Relaxed structures from a DFT study of InP (F-43m) with Mg on 1.56% of the In sites (3.1×10²⁰ cm⁻³); periodic array of neutral dopants, at the undoped r2SCAN+rVV10 lattice

They can include metastable forms, forms that only their symmetry keeps from distorting, and reference structures, such as a clean host or a free molecule. Many lattices were held, and may come from another functional.

A doped cell (63 In, 1 Mg and 64 P atoms), relaxed in r2SCAN on the undoped crystal's lattice:
128
Lattice="0 11.7714 11.7714 11.7714 0 11.7714 11.7714 11.7714 0" pbc="T T T"
Mg 0 0 0
In 2.924 2.924 0.027
In 5.886 5.886 0
In 8.847 8.847 0.027
P 1.451 1.451 1.451
P 4.415 4.415 1.467
P 7.356 7.356 1.467
P 10.321 10.321 1.451
In 2.924 0.027 2.924
In 0.027 2.924 2.924
In 5.882 2.943 2.943
In 2.943 5.882 2.943
In 8.828 5.89 2.943
In 5.89 8.828 2.943
In 11.744 8.847 2.924
In 8.847 11.744 2.924
P 4.415 1.467 4.415
P 1.467 4.415 4.415
P 7.358 4.414 4.414
P 4.414 7.358 4.414
P 10.304 7.356 4.415
P 7.356 10.304 4.415
P 13.243 10.3 4.404
P 10.3 13.243 4.404
In 5.886 0 5.886
In 2.943 2.943 5.882
In 8.828 2.943 5.89
In 0 5.886 5.886
In 5.886 5.886 5.886
In 11.772 5.886 5.886
In 2.943 8.828 5.89
In 8.828 8.828 5.882
In 14.711 8.832 5.88
In 5.886 11.772 5.886
In 11.771 11.771 5.874
In 8.832 14.711 5.88
P 7.356 1.467 7.356
P 4.414 4.414 7.358
P 10.304 4.415 7.356
P 1.467 7.356 7.356
P 7.358 7.358 7.358
P 13.247 7.356 7.356
P 4.415 10.304 7.356
P 10.301 10.301 7.354
P 16.187 10.296 7.356
P 7.356 13.247 7.356
P 13.242 13.242 7.354
P 10.296 16.187 7.356
In 8.847 0.027 8.847
In 5.89 2.943 8.828
In 11.744 2.924 8.847
In 2.943 5.89 8.828
In 8.828 5.882 8.828
In 14.711 5.88 8.832
In 0.027 8.847 8.847
In 5.882 8.828 8.828
In 11.771 8.826 8.826
In 17.663 8.832 8.832
In 2.924 11.744 8.847
In 8.826 11.771 8.826
In 14.717 11.772 8.826
In 5.88 14.711 8.832
In 11.772 14.717 8.826
In 8.832 17.663 8.832
P 10.321 1.451 10.321
P 7.356 4.415 10.304
P 13.243 4.404 10.3
P 4.415 7.356 10.304
P 10.301 7.354 10.301
P 16.187 7.356 10.296
P 1.451 10.321 10.321
P 7.354 10.301 10.301
P 13.244 10.299 10.299
P 19.139 10.3 10.3
P 4.404 13.243 10.3
P 10.299 13.244 10.299
P 16.189 13.242 10.301
P 7.356 16.187 10.296
P 13.242 16.189 10.301
P 10.3 19.139 10.3
In 8.847 2.924 11.744
In 2.924 8.847 11.744
In 5.886 5.886 11.772
In 11.771 5.874 11.771
In 8.826 8.826 11.771
In 14.717 8.826 11.772
In 5.874 11.771 11.771
In 11.771 11.771 11.771
In 17.669 11.771 11.771
In 8.826 14.717 11.772
In 14.717 14.717 11.771
In 11.771 17.669 11.771
P 10.3 4.404 13.243
P 7.356 7.356 13.247
P 13.242 7.354 13.242
P 4.404 10.3 13.243
P 10.299 10.299 13.244
P 16.189 10.301 13.242
P 7.354 13.242 13.242
P 13.244 13.244 13.244
P 19.139 13.243 13.243
P 10.301 16.189 13.242
P 16.187 16.187 13.247
P 13.243 19.139 13.243
In 8.832 5.88 14.711
In 5.88 8.832 14.711
In 11.772 8.826 14.717
In 8.826 11.772 14.717
In 14.717 11.771 14.717
In 11.771 14.717 14.717
In 17.663 14.711 14.711
In 14.711 17.663 14.711
P 10.296 7.356 16.187
P 7.356 10.296 16.187
P 13.242 10.301 16.189
P 10.301 13.242 16.189
P 16.187 13.247 16.187
P 13.247 16.187 16.187
P 19.128 16.186 16.186
P 16.186 19.128 16.186
In 8.832 8.832 17.663
In 11.771 11.771 17.669
In 14.711 14.711 17.663
In 17.657 17.657 17.657
P 10.3 10.3 19.139
P 13.243 13.243 19.139
P 16.186 16.186 19.128
P 19.128 19.128 19.128
